Computed properties of LaYMn2Co2P4 (C222)

LaYMn2Co2P4 was modelled from LaMnRuP2 (I-4m2) by replacing 50% of the La by Y in an ordered pattern, then replacing Ru by Co.

r2SCAN: meta-GGA DFT (our DFT code), gave the structure
PBEsol: plane-wave DFT (our DFT code), relaxed for itself
MACE-MPA-0: machine-learned potential, relaxed for itself

Computing times, on virtual CPUs of a shared AMD EPYC server
Method | k-points | One run
r2SCAN (our DFT code) | 7×6×7 | 91 s on 1 CPU
PBEsol (our DFT code) | 7×6×7 | 57 s on 1 CPU
SCAN (VASP) | 7×6×7 | not given
MACE-MPA-0 | n/a | under 1 s on 1 CPU
PBEsol+DMFT (w2dynamics) | 8×6×8 | not given
One run is the wall time to compute the 10-atom cell from scratch, at fixed geometry with those k-points, plus any analysis of its bands, orbitals and charges, which differs between methods. DMFT's k-points and times are for primitive cells, which can have fewer atoms, and one run covers its bands and all the iterations of its loop.

The properties listed below are for a state with no moment on Co or Mn. The formation energy's elemental references include antiferromagnetic fcc Mn and orthorhombic P. The density of states is a broadened average over interpolated bands, and can be 20% or more from the value at the Fermi level itself.

Formation energy (eV/atom): r2SCAN gives −0.939, PBEsol gives −1.083, MACE-MPA-0 gives −0.999
Volume per atom (Å³): r2SCAN gives 15.07, PBEsol gives 14.41, MACE-MPA-0 gives 14.77
Bulk modulus (GPa): PBEsol gives 138, MACE-MPA-0 gives 111
Density of states at E_F (states/eV per atom): r2SCAN gives 0.51, PBEsol gives 0.46
Shear modulus (GPa): PBEsol gives 96, MACE-MPA-0 gives 67
Debye temperature from elasticity (K): PBEsol gives 513, MACE-MPA-0 gives 432
Highest phonon at Γ (cm⁻¹): r2SCAN gives 430, PBEsol gives 432, MACE-MPA-0 gives 335

It has no band gap in r2SCAN. Dynamical mean-field theory (PBEsol+DMFT in w2dynamics; U = 7.3 eV and J = 0.88 eV on Co d; U = 6 eV and J = 0.76 eV on Mn d; a static U of 2 eV on P p; no 4f states) describes the paramagnet at 600 K. Such results depend on U and J, and some true Mott insulators stay metals. The paramagnet is a Fermi liquid. It has a mass enhancement of 1.2 and no large unscreened d moment.

At 0 K, r2SCAN finds no imaginary vibration at the zone centre.

Orthorhombic, C222 (No. 21), with a = 5.384 Å, b = 10.393 Å, c = 5.388 Å
P 4h (0, 0.1462, 1/2), 4g (0, 0.3570, 0)
Mn 4k (1/4, 1/4, 0.247)
Co 4k (1/4, 3/4, 0.247)
Y 2a (0, 0, 0)
La 2c (0, 1/2, 1/2)